Relaxed structures: MgCd7Se3Te5

One point defect at a time was put into MgCd7Se3Te5: Se vacancy (site 1 of 2); Cd vacancy (site 2 of 5); Te vacancy (site 1 of 4). The perfect cell has 32 atoms. Its lattice was held, and the atoms relaxed.

MgCd7Se3Te5 (Cm), relaxed in r2SCAN:
{"group": "Cm", "cell": {"a": 14.741, "b": 9.008, "c": 7.817, "beta": 90.12}, "sites": [["Cd", "2a", 0.0013, 0, 0.1776], ["Cd", "2a", 0.2488, 0.5, 0.8293], ["Cd", "2a", 0.2606, 0, 0.8539], ["Cd", "4b", 0.0062, 0.2485, 0.6517], ["Cd", "4b", 0.241, 0.2396, 0.3252], ["Mg", "2a", 0.4951, 0, 0.1867], ["Se", "2a", 0.3163, 0, 0.1776], ["Se", "4b", 0.0594, 0.2541, 0.325], ["Te", "2a", 0.0579, 0.5, 0.8444], ["Te", "2a", 0.0684, 0, 0.8375], ["Te", "2a", 0.3102, 0.5, 0.1703], ["Te", "4b", 0.314, 0.2476, 0.6595]]}

MgCd7Se3Te5 (Cm), relaxed in PBEsol:
{"group": "Cm", "cell": {"a": 14.611, "b": 8.934, "c": 7.738, "beta": 90.08}, "sites": [["Cd", "2a", 0.0008, 0, 0.1768], ["Cd", "2a", 0.249, 0.5, 0.8295], ["Cd", "2a", 0.2606, 0, 0.8537], ["Cd", "4b", 0.0063, 0.248, 0.6515], ["Cd", "4b", 0.241, 0.2396, 0.3259], ["Mg", "2a", 0.4952, 0, 0.1868], ["Se", "2a", 0.3153, 0, 0.1779], ["Se", "4b", 0.0597, 0.2523, 0.325], ["Te", "2a", 0.0582, 0.5, 0.8423], ["Te", "2a", 0.0685, 0, 0.8373], ["Te", "2a", 0.3098, 0.5, 0.1709], ["Te", "4b", 0.3143, 0.2476, 0.66]]}

MgCd7Se3Te5 (Cm), relaxed in r2SCAN+D3(BJ):
{"group": "Cm", "cell": {"a": 14.66, "b": 8.952, "c": 7.767, "beta": 90.12}, "sites": [["Cd", "2a", 0.0012, 0, 0.1774], ["Cd", "2a", 0.2483, 0.5, 0.8293], ["Cd", "2a", 0.2614, 0, 0.8543], ["Cd", "4b", 0.0063, 0.2481, 0.6516], ["Cd", "4b", 0.2407, 0.2395, 0.3249], ["Mg", "2a", 0.4951, 0, 0.1871], ["Se", "2a", 0.3166, 0, 0.1783], ["Se", "4b", 0.0593, 0.2542, 0.3246], ["Te", "2a", 0.0574, 0.5, 0.8449], ["Te", "2a", 0.069, 0, 0.8377], ["Te", "2a", 0.3102, 0.5, 0.1703], ["Te", "4b", 0.3141, 0.2478, 0.6592]]}

A neutral Se vacancy (site 1 of 2) in MgCd7Se3Te5 (Cm), 32-atom cell, relaxed in r2SCAN:
31
Lattice="0 9.0082 0 -7.3626 -4.5041 7.809 7.3787 -4.5041 7.8242" pbc="T T T"
Te 0.986 0 1.263
Te 0.903 4.504 1.322
Cd 0.002 2.203 2.72
Cd 0.002 6.805 2.72
Cd -3.727 -2.478 5.083
Cd -3.727 2.478 5.083
Se 0.788 -2.232 5.287
Se 0.788 2.232 5.287
Cd 3.483 -1.712 5.615
Cd 3.483 1.712 5.615
Mg -0.028 4.504 6.372
Te 4.44 4.504 6.369
Te -3.044 0 6.525
Cd -0.165 0 6.461
Se -2.655 4.504 6.467
Cd 3.668 0 8.193
Cd -3.522 -4.504 9.005
Te 0.899 -4.504 9.04
Cd 3.762 -4.504 9.11
Te 0.871 0 9.093
Cd -3.66 0 9.469
Te 4.567 -2.058 10.226
Te 4.567 2.058 10.226
Cd 0.049 -2.288 10.547
Cd 0.049 2.288 10.547
Te -2.785 -2.374 10.725
Te -2.785 2.374 10.725
Se 0.972 -6.8 13.067
Se 0.972 -2.208 13.067
Mg 1.298 -4.504 14.199
Cd -0.107 0 14.287

A neutral Se vacancy (site 1 of 2) in MgCd7Se3Te5 (Cm), 32-atom cell, relaxed in PBEsol:
31
Lattice="0 8.9336 0 -7.3006 -4.4668 7.7335 7.3108 -4.4668 7.7432" pbc="T T T"
Te 0.978 0 1.244
Te 0.897 4.467 1.331
Cd -0.001 2.177 2.691
Cd -0.001 6.757 2.691
Cd -3.699 -2.451 5.037
Cd -3.699 2.451 5.037
Se 0.793 -2.195 5.23
Se 0.793 2.195 5.23
Cd 3.457 -1.671 5.566
Cd 3.457 1.671 5.566
Mg -0.016 4.467 6.305
Te 4.377 4.467 6.276
Cd -0.171 0 6.4
Se -2.641 4.467 6.403
Te -3.018 0 6.467
Cd 3.633 0 8.118
Cd -3.492 -4.467 8.918
Te 0.904 -4.467 8.963
Cd 3.741 -4.467 9.005
Te 0.867 0 9.003
Cd -3.626 0 9.372
Te 4.523 -2.034 10.114
Te 4.523 2.034 10.114
Cd 0.041 -2.268 10.437
Cd 0.041 2.268 10.437
Te -2.764 -2.356 10.627
Te -2.764 2.356 10.627
Se 0.955 -6.767 12.93
Se 0.955 -2.166 12.93
Mg 1.257 -4.467 14.054
Cd -0.133 0 14.148

A neutral Se vacancy (site 1 of 2) in MgCd7Se3Te5 (Cm), 32-atom cell, relaxed in r2SCAN+D3(BJ):
31
Lattice="0 8.952 0 -7.3214 -4.476 7.7593 7.3382 -4.476 7.7753" pbc="T T T"
Te 0.986 0 1.245
Te 0.876 4.476 1.311
Cd 0.007 2.18 2.713
Cd 0.007 6.772 2.713
Cd -3.716 -2.462 5.052
Cd -3.716 2.462 5.052
Se 0.804 -2.214 5.259
Se 0.804 2.214 5.259
Cd 3.487 -1.672 5.592
Cd 3.487 1.672 5.592
Mg -0.012 4.476 6.322
Te 4.399 4.476 6.312
Cd -0.169 0 6.422
Se -2.628 4.476 6.417
Te -3.029 0 6.487
Cd 3.678 0 8.148
Cd -3.493 -4.476 8.936
Te 0.888 -4.476 8.979
Cd 3.735 -4.476 9.047
Te 0.885 0 9.034
Cd -3.656 0 9.408
Te 4.545 -2.045 10.162
Te 4.545 2.045 10.162
Cd 0.043 -2.268 10.476
Cd 0.043 2.268 10.476
Te -2.776 -2.36 10.662
Te -2.776 2.36 10.662
Se 0.953 -6.761 12.987
Se 0.953 -2.191 12.987
Mg 1.273 -4.476 14.107
Cd -0.127 0 14.198

A neutral Cd vacancy (site 2 of 5) in MgCd7Se3Te5 (Cm), 32-atom cell, relaxed in r2SCAN:
31
Lattice="0 9.0082 0 -7.3626 -4.5041 7.809 7.3787 -4.5041 7.8242" pbc="T T T"
Te 0.838 4.542 1.206
Te 1.01 -0.006 1.261
Cd 0.093 2.247 2.698
Cd -0.001 6.792 2.746
Te -2.811 6.756 2.986
Se 0.902 -2.306 5.284
Cd 3.568 -2.166 5.307
Cd 3.557 2.176 5.256
Se 0.886 2.26 5.256
Cd -3.717 2.29 5.368
Te -2.864 -0.258 6.269
Cd -0.065 -0.018 6.402
Se -2.667 4.484 6.383
Mg -0.085 4.464 6.364
Se 4.625 0.032 6.479
Te 4.622 4.489 6.526
Cd -3.497 -4.516 8.858
Te 0.907 -4.502 9.047
Cd -3.69 -0.051 8.979
Cd 3.817 0.115 9.044
Te 0.973 0.063 9.078
Cd 3.734 -4.597 9.224
Te -2.704 -2.284 10.437
Te -2.773 2.22 10.433
Te 4.628 -2.208 10.477
Cd 0.163 -2.219 10.565
Cd 0.068 2.291 10.641
Se 0.954 -6.621 13.087
Se 0.929 -2.25 13.112
Mg -0.089 -4.502 14.121
Cd 0.122 0.134 14.162

A neutral Cd vacancy (site 2 of 5) in MgCd7Se3Te5 (Cm), 32-atom cell, relaxed in PBEsol:
31
Lattice="0 8.9336 0 -7.3006 -4.4668 7.7335 7.3108 -4.4668 7.7432" pbc="T T T"
Te 0.999 -0.013 1.246
Te 0.834 4.509 1.205
Cd 0.092 2.224 2.666
Cd -0.027 6.738 2.717
Te -2.811 6.697 3.014
Se 0.891 -2.27 5.228
Cd 3.534 -2.146 5.25
Se 0.877 2.227 5.203
Cd 3.527 2.16 5.198
Cd -3.664 2.262 5.326
Te -2.864 -0.294 6.182
Cd -0.09 -0.017 6.34
Mg -0.105 4.429 6.296
Se -2.687 4.493 6.289
Se 4.574 0.032 6.418
Te 4.58 4.455 6.46
Cd -3.47 -4.479 8.766
Cd -3.655 -0.044 8.882
Te 0.903 -4.467 8.968
Te 0.958 0.067 8.985
Cd 3.779 0.124 8.967
Cd 3.708 -4.574 9.139
Te -2.679 -2.263 10.326
Te -2.747 2.206 10.326
Te 4.586 -2.192 10.37
Cd 0.161 -2.196 10.459
Cd 0.064 2.269 10.541
Se 1.012 -6.585 12.948
Se 0.933 -2.218 12.98
Mg -0.082 -4.477 13.965
Cd 0.114 0.137 14.018

A neutral Cd vacancy (site 2 of 5) in MgCd7Se3Te5 (Cm), 32-atom cell, relaxed in r2SCAN+D3(BJ):
31
Lattice="0 8.952 0 -7.3214 -4.476 7.7593 7.3382 -4.476 7.7753" pbc="T T T"
Te 0.824 4.52 1.194
Te 1.004 -0.013 1.256
Cd 0.094 2.232 2.68
Cd -0.018 6.752 2.739
Te -2.816 6.718 3.026
Se 0.877 2.248 5.228
Cd 3.534 2.166 5.222
Se 0.902 -2.295 5.257
Cd 3.554 -2.154 5.276
Cd -3.692 2.267 5.34
Te -2.861 -0.294 6.203
Mg -0.098 4.439 6.319
Se -2.67 4.481 6.315
Cd -0.076 -0.021 6.357
Se 4.607 0.035 6.441
Te 4.608 4.459 6.491
Cd -3.475 -4.488 8.79
Cd -3.679 -0.057 8.912
Te 0.9 -4.474 8.981
Te 0.968 0.072 9.016
Cd 3.798 0.123 8.993
Cd 3.715 -4.579 9.173
Te -2.684 -2.27 10.368
Te 4.603 -2.193 10.411
Te -2.755 2.203 10.362
Cd 0.17 -2.202 10.497
Cd 0.07 2.282 10.585
Se 0.998 -6.576 13.007
Se 0.928 -2.237 13.033
Mg -0.083 -4.479 14.023
Cd 0.134 0.142 14.068

A neutral Te vacancy (site 1 of 4) in MgCd7Se3Te5 (Cm), 32-atom cell, relaxed in r2SCAN:
31
Lattice="0 9.0082 0 -7.3626 -4.5041 7.809 7.3787 -4.5041 7.8242" pbc="T T T"
Te 1.024 0 1.176
Te 0.931 4.504 1.324
Cd 0.01 2.162 2.666
Cd 0.01 6.846 2.666
Se 0.938 -2.248 5.209
Se 0.938 2.248 5.209
Cd -3.808 -2.375 5.273
Cd 3.707 -2.221 5.257
Cd 3.707 2.221 5.257
Cd -3.808 2.375 5.273
Mg -0.173 4.504 5.757
Se 4.705 0 6.45
Te -2.788 0 6.479
Cd 0.039 0 6.483
Se -2.652 4.504 6.458
Te 4.345 4.504 6.793
Cd -3.51 -4.504 9.042
Cd 3.815 0 8.971
Cd -3.55 0 9.194
Te 0.991 0 9.155
Cd 2.706 -4.504 9.618
Te 4.523 -2.326 10.434
Te 4.523 2.326 10.434
Cd 0.446 -2.631 10.455
Te -2.477 -2.307 10.461
Te -2.477 2.307 10.461
Cd 0.446 2.631 10.455
Se 0.882 -6.725 13.119
Se 0.882 -2.284 13.119
Cd -0.184 0 14.198
Mg -0.012 -4.504 14.254

A neutral Te vacancy (site 1 of 4) in MgCd7Se3Te5 (Cm), 32-atom cell, relaxed in PBEsol:
31
Lattice="0 8.9336 0 -7.3006 -4.4668 7.7335 7.3108 -4.4668 7.7432" pbc="T T T"
Te 1.011 0 1.161
Te 0.933 4.467 1.334
Cd 0.004 2.139 2.643
Cd 0.004 6.794 2.643
Cd -3.777 -2.359 5.216
Se 0.941 -2.206 5.152
Cd 3.679 -2.205 5.199
Se 0.941 2.206 5.152
Cd 3.679 2.205 5.199
Cd -3.777 2.359 5.216
Mg -0.17 4.467 5.689
Te -2.774 0 6.408
Cd 0.03 0 6.426
Se 4.649 0 6.383
Se -2.651 4.467 6.4
Te 4.291 4.467 6.742
Cd 3.765 0 8.879
Cd -3.486 -4.467 8.966
Cd -3.512 0 9.104
Te 0.969 0 9.075
Cd 2.676 -4.467 9.511
Cd 0.45 -2.619 10.344
Te 4.473 -2.312 10.316
Te 4.473 2.312 10.316
Cd 0.45 2.619 10.344
Te -2.443 -2.286 10.357
Te -2.443 2.286 10.357
Se 0.871 -6.685 12.983
Se 0.871 -2.248 12.983
Mg -0.011 -4.467 14.116
Cd -0.197 0 14.062

A neutral Te vacancy (site 1 of 4) in MgCd7Se3Te5 (Cm), 32-atom cell, relaxed in r2SCAN+D3(BJ):
31
Lattice="0 8.952 0 -7.3214 -4.476 7.7593 7.3382 -4.476 7.7753" pbc="T T T"
Te 1.013 0 1.158
Te 0.926 4.476 1.323
Cd 0.006 2.144 2.657
Cd 0.006 6.808 2.657
Cd -3.799 -2.366 5.247
Se 0.935 -2.229 5.187
Cd 3.682 -2.198 5.219
Se 0.935 2.229 5.187
Cd 3.682 2.198 5.219
Cd -3.799 2.366 5.247
Mg -0.157 4.476 5.75
Te -2.775 0 6.436
Se 4.685 0 6.412
Se -2.631 4.476 6.426
Cd 0.04 0 6.468
Te 4.306 4.476 6.755
Cd 3.782 0 8.913
Cd -3.497 -4.476 8.993
Cd -3.53 0 9.139
Te 0.974 0 9.126
Cd 2.728 -4.476 9.495
Cd 0.459 -2.674 10.361
Te -2.448 -2.292 10.397
Te 4.495 -2.312 10.371
Te -2.448 2.292 10.397
Te 4.495 2.312 10.371
Cd 0.459 2.674 10.361
Se 0.867 -6.68 13.023
Se 0.867 -2.272 13.023
Cd -0.19 0 14.093
Mg -0.006 -4.476 14.169
